Cubic Zr4CP3 from first principles

Zr4CP3 was built from ZrC (Fm-3m) by replacing 75% of the C by P in an ordered pattern.

Structure relaxed by r2SCAN in the program VASP. Relaxed separately: PBEsol (VASP), the machine-learned potential PET-OMAD-S and MS0 (VASP).

Computing times, on virtual CPUs of a shared Intel Xeon server
Method | k-points | One run
r2SCAN (VASP) | 8×8×8 | 3 min on 1 CPU
PBEsol (VASP) | 8×8×8 | 96 s on 1 CPU
MS0 (VASP) | 8×8×8 | 5 min on 1 CPU
PET-OMAD-S | n/a | under 1 s on 1 CPU
One run is the wall time to compute the 8-atom cell from scratch, at fixed geometry with those k-points, plus any analysis of its bands, orbitals and charges, which differs between methods.

A machine-learned potential finds that this structure, once disturbed, distorts and gains at least 20 meV per atom. The formation energy's elemental references include diamond-cubic C and orthorhombic P. MS0 is the first meta-GGA “made simple”. The density of states is a broadened average over interpolated bands, and can be 20% or more from the value at the Fermi level itself.

The crystal is cubic (Pm-3m). Its primitive cell in extended XYZ format, in Å:
8
Lattice="0 0 5.1653 0 -5.1653 0 5.1653 0 0" pbc="T T T"
P 2.583 -2.583 2.583
P 0 0 2.583
P 0 -2.583 0
C 2.583 0 0
Zr 0 0 0
Zr 2.583 -2.583 0
Zr 2.583 0 2.583
Zr 0 -2.583 2.583

Property | Method and value
Formation energy (eV/atom) | r2SCAN gives −1.232, PBEsol gives −1.140, PET-OMAD-S gives −1.165, MS0 gives −1.085
Volume per atom (Å³) | r2SCAN gives 17.23, PBEsol gives 16.73, PET-OMAD-S gives 16.67, MS0 gives 17.20
Bulk modulus (GPa) | PBEsol gives 161, PET-OMAD-S gives 143
Density of states within 0.4 eV of E_F (states/eV per atom) | r2SCAN gives 0.38, PBEsol gives 0.39, MS0 gives 0.37
Shear modulus (GPa) | PBEsol gives 102, PET-OMAD-S gives 74
Debye temperature from elasticity (K) | PBEsol gives 539, PET-OMAD-S gives 462

It has no band gap in r2SCAN, and the states at the Fermi level are mainly Zr d.

At 0 K, PBEsol finds no imaginary vibration at the zone centre, though PET-OMAD-S finds it unstable, with imaginary vibration at the zone centre (down to 27i cm⁻¹).